Relaxed structures: CdHg2Zn3Se6

One point defect at a time was put into CdHg2Zn3Se6: Zn vacancy (site 2 of 3); Se vacancy (site 5 of 6); Cd-on-Hg antisite (site 1 of 2). The perfect cell has 24 atoms. Its lattice was held, and the atoms relaxed.

CdHg2Zn3Se6 (Pmm2), relaxed in r2SCAN+rVV10:
{"group": "Pmm2", "cell": {"a": 4.132, "b": 4.136, "c": 17.861}, "sites": [["Cd", "1d", 0.5, 0.5, 0.4945], ["Hg", "1a", 0, 0, 0.677], ["Hg", "1d", 0.5, 0.5, 0.1616], ["Se", "1b", 0, 0.5, 0.069], ["Se", "1b", 0, 0.5, 0.4034], ["Se", "1b", 0, 0.5, 0.7694], ["Se", "1c", 0.5, 0, 0.2541], ["Se", "1c", 0.5, 0, 0.5846], ["Se", "1c", 0.5, 0, 0.9192], ["Zn", "1a", 0, 0, 0.3286], ["Zn", "1a", 0, 0, 0.9947], ["Zn", "1d", 0.5, 0.5, 0.8439]]}

A neutral Zn vacancy (site 2 of 3) in CdHg2Zn3Se6 (Pmm2), 24-atom cell, relaxed in r2SCAN:
23
Lattice="4.1551 4.1579 0 4.1551 -4.1579 0 -4.1551 0 -17.9472" pbc="T T T"
Zn 0 0 -17.708
Zn 4.155 0 -17.708
Se -2.078 0.009 -16.404
Se 2.078 -0.009 -16.404
Zn 2.078 2.079 -15.121
Se 0.061 -2.079 -13.914
Se -0.061 2.079 -13.914
Hg 0 0 -12.308
Hg 4.155 0 -12.308
Se -2.078 -0.011 -10.567
Se 2.078 0.011 -10.567
Cd 2.078 -2.079 -8.943
Cd 2.078 2.079 -8.917
Se 4.149 -2.079 -7.263
Se 4.161 2.079 -7.263
Zn 0 0 -5.897
Zn 4.155 0 -5.897
Se 2.078 0.003 -4.532
Se 6.233 -0.003 -4.532
Hg 2.078 -2.079 -2.842
Hg 2.078 2.079 -2.827
Se 4.152 -2.079 -1.169
Se 4.158 2.079 -1.169

A neutral Zn vacancy (site 2 of 3) in CdHg2Zn3Se6 (Pmm2), 24-atom cell, relaxed in PBEsol:
23
Lattice="4.1318 4.1347 0 4.1318 -4.1347 0 -4.1318 0 -17.7787" pbc="T T T"
Zn 0 0 -17.52
Zn 4.132 0 -17.52
Se -2.066 0.046 -16.208
Se 2.066 -0.046 -16.208
Zn 2.066 2.067 -14.976
Se 0.092 -2.067 -13.813
Se -0.092 2.067 -13.813
Hg 0 0 -12.209
Hg 4.132 0 -12.209
Se -2.066 -0.016 -10.49
Se 2.066 0.016 -10.49
Cd 2.066 -2.067 -8.883
Cd 2.066 2.067 -8.843
Se 4.122 -2.067 -7.208
Se 4.142 2.067 -7.208
Zn 0 0 -5.845
Zn 4.132 0 -5.845
Se 2.066 0.01 -4.48
Se 6.198 -0.01 -4.48
Hg 2.066 -2.067 -2.818
Hg 2.066 2.067 -2.775
Se 4.119 -2.067 -1.143
Se 4.145 2.067 -1.143

A neutral Zn vacancy (site 2 of 3) in CdHg2Zn3Se6 (Pmm2), 24-atom cell, relaxed in r2SCAN+rVV10:
23
Lattice="4.1321 4.1357 0 4.1321 -4.1357 0 -4.1321 0 -17.8608" pbc="T T T"
Zn 0 0 -17.604
Zn 4.132 0 -17.604
Se -2.066 0.037 -16.295
Se 2.066 -0.037 -16.295
Zn 2.066 2.068 -15.045
Se 0.092 -2.068 -13.878
Se -0.092 2.068 -13.878
Hg 0 0 -12.27
Hg 4.132 0 -12.27
Se -2.066 -0.016 -10.534
Se 2.066 0.016 -10.534
Cd 2.066 -2.068 -8.918
Cd 2.066 2.068 -8.878
Se 4.122 -2.068 -7.232
Se 4.142 2.068 -7.232
Zn 0 0 -5.868
Zn 4.132 0 -5.868
Se 2.066 0.01 -4.504
Se 6.198 -0.01 -4.504
Hg 2.066 -2.068 -2.83
Hg 2.066 2.068 -2.79
Se 4.121 -2.068 -1.147
Se 4.144 2.068 -1.147

A neutral Se vacancy (site 5 of 6) in CdHg2Zn3Se6 (Pmm2), 24-atom cell, relaxed in r2SCAN:
23
Lattice="4.1551 4.1579 0 4.1551 -4.1579 0 -4.1551 0 -17.9472" pbc="T T T"
Zn -0.007 -0.018 -17.938
Zn 4.132 -0.018 -17.938
Se -2.093 0.027 -16.521
Se 2.062 -0.021 -16.512
Zn 2.062 2.094 -15.19
Zn 2.062 -2.075 -15.144
Se -0.026 -2.044 -13.776
Se -0.004 2.114 -13.776
Hg 0.011 0.03 -12.119
Hg 4.114 0.03 -12.119
Se 2.062 0.11 -10.378
Se -2.093 0.153 -10.427
Cd 2.062 2.245 -8.824
Cd 2.062 -1.973 -8.747
Se 4.169 -1.848 -7.093
Se 4.111 2.31 -7.093
Zn 0.29 0.254 -5.786
Zn 3.834 0.254 -5.786
Se 2.062 -0.043 -4.238
Hg 6.218 0.8 -4.144
Hg 2.062 1.882 -2.117
Se 3.833 -2.103 -1.363
Se 4.447 2.055 -1.363

A neutral Se vacancy (site 5 of 6) in CdHg2Zn3Se6 (Pmm2), 24-atom cell, relaxed in PBEsol:
23
Lattice="4.1318 4.1347 0 4.1318 -4.1347 0 -4.1318 0 -17.7787" pbc="T T T"
Se -2.081 0.019 -16.391
Se 2.051 -0.03 -16.387
Zn 2.051 2.073 -15.057
Zn 2.051 -2.069 -15.008
Se -0.027 -2.028 -13.645
Se -0.003 2.107 -13.645
Hg -0.001 0.042 -11.993
Hg 4.103 0.042 -11.993
Se 2.051 0.099 -10.28
Se -2.081 0.15 -10.307
Cd 2.051 2.214 -8.726
Cd 2.051 -1.955 -8.633
Se 4.152 -1.829 -7.004
Se 4.082 2.306 -7.004
Zn 0.232 0.262 -5.682
Zn 3.869 0.262 -5.682
Se 2.051 -0.091 -4.181
Hg 6.183 0.913 -4.057
Hg 2.051 1.827 -2.162
Se 3.798 -2.103 -1.401
Se 4.436 2.032 -1.401
Zn 4.122 -0.025 -0.027
Zn 4.111 4.109 -0.027

A neutral Se vacancy (site 5 of 6) in CdHg2Zn3Se6 (Pmm2), 24-atom cell, relaxed in r2SCAN+rVV10:
23
Lattice="4.1321 4.1357 0 4.1321 -4.1357 0 -4.1321 0 -17.8608" pbc="T T T"
Se -2.081 0.037 -16.466
Se 2.051 -0.017 -16.464
Zn 2.051 -2.055 -15.083
Zn 2.051 2.087 -15.138
Se -0.028 -2.032 -13.72
Se -0.002 2.104 -13.72
Hg 0.006 0.029 -12.059
Hg 4.096 0.029 -12.059
Se -2.081 0.151 -10.363
Se 2.051 0.1 -10.322
Cd 2.051 2.222 -8.765
Cd 2.051 -1.964 -8.675
Se 4.151 -1.847 -7.027
Se 4.083 2.289 -7.027
Zn 0.259 0.242 -5.71
Zn 3.843 0.242 -5.71
Se 2.051 -0.078 -4.188
Hg 6.183 0.79 -4.051
Hg 2.051 1.894 -2.17
Se 3.8 -2.079 -1.401
Se 4.434 2.056 -1.401
Zn 4.12 -0.002 -0.027
Zn 8.246 -0.002 -0.027

A neutral Cd-on-Hg antisite (site 1 of 2) in CdHg2Zn3Se6 (Pmm2), 24-atom cell, relaxed in r2SCAN:
24
Lattice="4.1551 4.1579 0 4.1551 -4.1579 0 -4.1551 0 -17.9472" pbc="T T T"
Zn 0 0 -17.849
Zn 4.155 0 -17.847
Se -2.077 0 -16.491
Se 2.077 0 -16.491
Zn 2.078 -2.079 -15.136
Zn 2.078 2.079 -15.136
Se 0 -2.097 -13.793
Se 0 2.097 -13.793
Hg 0 0 -12.156
Cd 4.155 0 -12.139
Se -2.089 0 -10.503
Se 2.089 0 -10.503
Cd 2.078 -2.079 -8.883
Cd 2.078 2.079 -8.883
Se 4.155 -2.079 -7.25
Se 4.155 2.079 -7.25
Zn 0 0 -5.903
Zn 4.155 0 -5.904
Se 2.078 0 -4.564
Se 6.232 0 -4.564
Hg 2.078 -2.079 -2.902
Hg 2.078 2.079 -2.902
Se 4.155 -2.079 -1.236
Se 4.155 2.079 -1.236

A neutral Cd-on-Hg antisite (site 1 of 2) in CdHg2Zn3Se6 (Pmm2), 24-atom cell, relaxed in PBEsol:
24
Lattice="4.1318 4.1347 0 4.1318 -4.1347 0 -4.1318 0 -17.7787" pbc="T T T"
Zn 0 0 -17.684
Zn 4.132 0 -17.681
Se -2.065 0 -16.334
Se 2.065 0 -16.334
Zn 2.066 -2.067 -14.988
Zn 2.066 2.067 -14.988
Se 0 -2.084 -13.654
Se 0 2.084 -13.654
Hg 0 0 -12.034
Cd 4.132 0 -12.021
Se -2.077 0 -10.404
Se 2.077 0 -10.404
Cd 2.066 -2.067 -8.802
Cd 2.066 2.067 -8.802
Se 4.132 -2.068 -7.188
Se 4.132 2.068 -7.188
Zn 0 0 -5.851
Zn 4.132 0 -5.852
Se 2.066 0 -4.519
Se 6.197 0 -4.519
Hg 2.066 -2.067 -2.877
Hg 2.066 2.067 -2.877
Se 4.132 -2.068 -1.232
Se 4.132 2.068 -1.232

A neutral Cd-on-Hg antisite (site 1 of 2) in CdHg2Zn3Se6 (Pmm2), 24-atom cell, relaxed in r2SCAN+rVV10:
24
Lattice="4.1321 4.1357 0 4.1321 -4.1357 0 -4.1321 0 -17.8608" pbc="T T T"
Zn 0 0 -17.764
Zn 4.132 0 -17.761
Se -2.065 0 -16.412
Se 2.065 0 -16.412
Zn 2.066 -2.068 -15.065
Zn 2.066 2.068 -15.065
Se 0 -2.087 -13.729
Se 0 2.087 -13.729
Hg 0 0 -12.101
Cd 4.132 0 -12.08
Se -2.076 0 -10.453
Se 2.076 0 -10.453
Cd 2.066 -2.068 -8.839
Cd 2.066 2.068 -8.839
Se 4.132 -2.068 -7.212
Se 4.132 2.068 -7.212
Zn 0 0 -5.873
Zn 4.132 0 -5.874
Se 2.066 0 -4.54
Se 6.198 0 -4.54
Hg 2.066 -2.068 -2.887
Hg 2.066 2.068 -2.887
Se 4.132 -2.068 -1.23
Se 4.132 2.068 -1.23
